Relaxed structures: Sn5SSe3Te

Hydrostatic pressure was applied to Sn5SSe3Te. The atoms and the lattice relaxed at each pressure.

Sn5SSe3Te (I4mm), unstable to distortion according to a learned potential, relaxed in GAM (VASP):
{"group": "I4mm", "cell": {"a": 4.45, "c": 32.72}, "sites": [["S", "2a", 0, 0, 0.7034], ["Se", "2a", 0, 0, 0.1073], ["Se", "2a", 0, 0, 0.5087], ["Se", "2a", 0, 0, 0.9106], ["Sn", "2a", 0, 0, 0.1918], ["Sn", "2a", 0, 0, 0.3984], ["Sn", "2a", 0, 0, 0.5942], ["Sn", "2a", 0, 0, 0.7841], ["Sn", "2a", 0, 0, 0.9955], ["Te", "2a", 0, 0, 0.3061]]}

Sn5SSe3Te (I4mm), at 0.5 GPa, relaxed in r2SCAN (VASP):
{"group": "I4mm", "cell": {"a": 4.275, "c": 30.616}, "sites": [["S", "2a", 0, 0, 0.701], ["Se", "2a", 0, 0, 0.1035], ["Se", "2a", 0, 0, 0.505], ["Se", "2a", 0, 0, 0.9062], ["Sn", "2a", 0, 0, 0.1948], ["Sn", "2a", 0, 0, 0.4027], ["Sn", "2a", 0, 0, 0.5976], ["Sn", "2a", 0, 0, 0.7883], ["Sn", "2a", 0, 0, 0.9974], ["Te", "2a", 0, 0, 0.3036]]}

Sn5SSe3Te (I4mm), at 0.5 GPa, relaxed in PBEsol (VASP):
{"group": "I4mm", "cell": {"a": 4.221, "c": 29.942}, "sites": [["S", "2a", 0, 0, 0.6998], ["Se", "2a", 0, 0, 0.1011], ["Se", "2a", 0, 0, 0.5037], ["Se", "2a", 0, 0, 0.9027], ["Sn", "2a", 0, 0, 0.1961], ["Sn", "2a", 0, 0, 0.4043], ["Sn", "2a", 0, 0, 0.6005], ["Sn", "2a", 0, 0, 0.7913], ["Sn", "2a", 0, 0, 0.9983], ["Te", "2a", 0, 0, 0.3022]]}

Sn5SSe3Te (I4mm), at 0.5 GPa, relaxed in GAM (VASP):
{"group": "I4mm", "cell": {"a": 4.427, "c": 32.446}, "sites": [["S", "2a", 0, 0, 0.703], ["Se", "2a", 0, 0, 0.1069], ["Se", "2a", 0, 0, 0.5084], ["Se", "2a", 0, 0, 0.91], ["Sn", "2a", 0, 0, 0.1922], ["Sn", "2a", 0, 0, 0.3987], ["Sn", "2a", 0, 0, 0.5948], ["Sn", "2a", 0, 0, 0.7845], ["Sn", "2a", 0, 0, 0.9958], ["Te", "2a", 0, 0, 0.3057]]}

Sn5SSe3Te (I4mm), at 1 GPa, relaxed in r2SCAN (VASP):
{"group": "I4mm", "cell": {"a": 4.261, "c": 30.452}, "sites": [["S", "2a", 0, 0, 0.7009], ["Se", "2a", 0, 0, 0.1031], ["Se", "2a", 0, 0, 0.5048], ["Se", "2a", 0, 0, 0.9056], ["Sn", "2a", 0, 0, 0.195], ["Sn", "2a", 0, 0, 0.4029], ["Sn", "2a", 0, 0, 0.598], ["Sn", "2a", 0, 0, 0.7888], ["Sn", "2a", 0, 0, 0.9975], ["Te", "2a", 0, 0, 0.3034]]}

Sn5SSe3Te (I4mm), at 1 GPa, relaxed in PBEsol (VASP):
{"group": "I4mm", "cell": {"a": 4.209, "c": 29.816}, "sites": [["S", "2a", 0, 0, 0.6997], ["Se", "2a", 0, 0, 0.1007], ["Se", "2a", 0, 0, 0.5036], ["Se", "2a", 0, 0, 0.9021], ["Sn", "2a", 0, 0, 0.1963], ["Sn", "2a", 0, 0, 0.4044], ["Sn", "2a", 0, 0, 0.6009], ["Sn", "2a", 0, 0, 0.792], ["Sn", "2a", 0, 0, 0.9984], ["Te", "2a", 0, 0, 0.302]]}

Sn5SSe3Te (I4mm), at 1 GPa, relaxed in GAM (VASP):
{"group": "I4mm", "cell": {"a": 4.408, "c": 32.15}, "sites": [["S", "2a", 0, 0, 0.7027], ["Se", "2a", 0, 0, 0.1066], ["Se", "2a", 0, 0, 0.5078], ["Se", "2a", 0, 0, 0.9094], ["Sn", "2a", 0, 0, 0.1926], ["Sn", "2a", 0, 0, 0.3993], ["Sn", "2a", 0, 0, 0.5952], ["Sn", "2a", 0, 0, 0.785], ["Sn", "2a", 0, 0, 0.996], ["Te", "2a", 0, 0, 0.3054]]}

Sn5SSe3Te (I4mm), at 1.5 GPa, relaxed in r2SCAN (VASP):
{"group": "I4mm", "cell": {"a": 4.248, "c": 30.3}, "sites": [["S", "2a", 0, 0, 0.7008], ["Se", "2a", 0, 0, 0.1027], ["Se", "2a", 0, 0, 0.5046], ["Se", "2a", 0, 0, 0.905], ["Sn", "2a", 0, 0, 0.1953], ["Sn", "2a", 0, 0, 0.4031], ["Sn", "2a", 0, 0, 0.5984], ["Sn", "2a", 0, 0, 0.7893], ["Sn", "2a", 0, 0, 0.9976], ["Te", "2a", 0, 0, 0.3031]]}

Sn5SSe3Te (I4mm), at 1.5 GPa, relaxed in PBEsol (VASP):
{"group": "I4mm", "cell": {"a": 4.198, "c": 29.705}, "sites": [["S", "2a", 0, 0, 0.6996], ["Se", "2a", 0, 0, 0.1004], ["Se", "2a", 0, 0, 0.5035], ["Se", "2a", 0, 0, 0.9015], ["Sn", "2a", 0, 0, 0.1964], ["Sn", "2a", 0, 0, 0.4045], ["Sn", "2a", 0, 0, 0.6013], ["Sn", "2a", 0, 0, 0.7926], ["Sn", "2a", 0, 0, 0.9985], ["Te", "2a", 0, 0, 0.3018]]}

Sn5SSe3Te (I4mm), at 1.5 GPa, relaxed in GAM (VASP):
{"group": "I4mm", "cell": {"a": 4.389, "c": 31.913}, "sites": [["S", "2a", 0, 0, 0.7025], ["Se", "2a", 0, 0, 0.1061], ["Se", "2a", 0, 0, 0.5075], ["Se", "2a", 0, 0, 0.9089], ["Sn", "2a", 0, 0, 0.1929], ["Sn", "2a", 0, 0, 0.3996], ["Sn", "2a", 0, 0, 0.5955], ["Sn", "2a", 0, 0, 0.7855], ["Sn", "2a", 0, 0, 0.9963], ["Te", "2a", 0, 0, 0.3051]]}
